Relaxed structures: RuSi

A uniaxial stress strained RuSi along [001]. Positive strain is tensile. The atoms and the rest of the lattice relaxed, so that the only stress is the imposed one.

RuSi (Pm-3m), -1.5% uniaxial strain along [001], relaxed in PBEsol (GPAW):
{"group": "P4/mmm", "cell": {"a": 2.924, "c": 2.871}, "sites": [["Ru", "1a", 0, 0, 0], ["Si", "1d", 0.5, 0.5, 0.5]]}

RuSi (Pm-3m), -3% uniaxial strain along [001], relaxed in PBEsol (GPAW):
{"group": "P4/mmm", "cell": {"a": 2.935, "c": 2.827}, "sites": [["Ru", "1a", 0, 0, 0], ["Si", "1d", 0.5, 0.5, 0.5]]}

RuSi (Pm-3m), -4.5% uniaxial strain along [001], relaxed in PBEsol (GPAW):
{"group": "P4/mmm", "cell": {"a": 2.946, "c": 2.783}, "sites": [["Ru", "1a", 0, 0, 0], ["Si", "1d", 0.5, 0.5, 0.5]]}

RuSi (Pm-3m), -4.5% uniaxial strain along [001], other dimensions held, relaxed in PBEsol (GPAW):
{"group": "P4/mmm", "cell": {"a": 2.915, "c": 2.783}, "sites": [["Ru", "1a", 0, 0, 0], ["Si", "1d", 0.5, 0.5, 0.5]]}
